Trigonal PbSi4C2Ge3 from first principles

PbSi4C2Ge3 was built from SnSi4C2Ge3 (R3m; itself made from SiGe by substitution) by replacing Sn by Pb.

VASP relaxed the cell in rev-vdW-DF2, with PBE PAW potentials (C, Si, Ge_d, Pb_d), a 520 eV cutoff, Gaussian smearing of 0.1 eV.

Computing times, on virtual CPUs of a shared server
Method | k-points | One run
rev-vdW-DF2 (VASP) | 11×11×11 | 3 min on 12 CPUs
r2SCAN (VASP) | 11×11×11 | 7.6 min on 8 CPUs
One run is the wall time to compute the 10-atom cell from scratch, at fixed geometry with those k-points, plus any analysis of its bands, orbitals and charges, which differs between methods.

A machine-learned potential finds that this structure, once disturbed, distorts and gains at least 11 meV per atom. The density of states is a broadened average over interpolated bands, and can be 20% or more from the value at the Fermi level itself. The formation energy's elemental references include diamond-cubic C.

Property | rev-vdW-DF2
Formation energy (eV/atom) | 0.330
Volume per atom (Å³) | 17.56
Density of states at E_F (states/eV per atom) | 0.24

It has no band gap in rev-vdW-DF2.

In rev-vdW-DF2 it is unstable against its elements.

The crystal is trigonal (R3m). Its primitive cell in extended XYZ format, in Å:
10
Lattice="-3.3073 0 0 1.6536 -2.8642 0 1.6536 0.9547 18.5328" pbc="T T T"
C 0 0 14.923
C 0 0 2.488
Si 0 0 0.58
Si 1.654 -0.955 15.295
Si 0 -1.909 6.818
Si -1.654 -0.955 3.057
Ge 1.654 -0.955 17.804
Ge 0 -1.909 9.239
Ge -1.654 -0.955 5.461
Pb 0 0 12.365